Computed properties of V6CN5 (Amm2)

This crystal was derived from Ta6CN5 (Amm2; itself made from TaN by substitution) by replacing Ta by V.

The geometry is from PBE (420 eV cutoff) under symmetry constraints. Values from the machine-learned potential SevenNet-l3i5 follow a separate relaxation.

Computing times, on virtual CPUs of a shared Intel Xeon (Granite Rapids) server
Method | k-points | One run
PBE | 5×7×7 | 73 s on 1 CPU
r2SCAN+SOC | 5×7×7 | 13 min on 1 CPU
SevenNet-l3i5 | n/a | 1.1 s on 1 CPU
One run is the wall time to compute the 12-atom cell from scratch, at fixed geometry with those k-points, plus any analysis of its bands, orbitals and charges, which differs between methods.

The density of states is a broadened average over interpolated bands, and can be 20% or more from the value at the Fermi level itself. The formation energy's elemental references include diamond-cubic C.

Property | Method and value
Formation energy (eV/atom) | PBE gives −0.870, SevenNet-l3i5 gives −0.836
Volume per atom (Å³) | PBE gives 9.40, SevenNet-l3i5 gives 9.51
Density of states within 0.4 eV of E_F (states/eV per atom) | PBE gives 0.21
Highest phonon at Γ (cm⁻¹) | PBE gives 730, SevenNet-l3i5 gives 725

It has no band gap in PBE, and the states at the Fermi level are mainly V d.

At 0 K, PBE finds no imaginary vibration at the zone centre, though SevenNet-l3i5 finds it unstable, with imaginary vibration at the zone centre (down to 65i cm⁻¹).

data_V6CN5
_symmetry_space_group_name_H-M 'Amm2'
_symmetry_Int_Tables_number 38
_cell_length_a 5.381
_cell_length_b 8.557
_cell_length_c 4.899
_cell_angle_alpha 90
_cell_angle_beta 90
_cell_angle_gamma 90
loop_
_atom_site_label
_atom_site_fract_x
_atom_site_fract_y
_atom_site_fract_z
C1 0.5 0 0.3834
N1 0 0.3096 0.3096
N2 0 0 0.3848
N3 0.5 0.3072 0.3087
V1 0 0 0.0014
V2 0.2511 0.3331 0.0005
V3 0.5 0 0.9917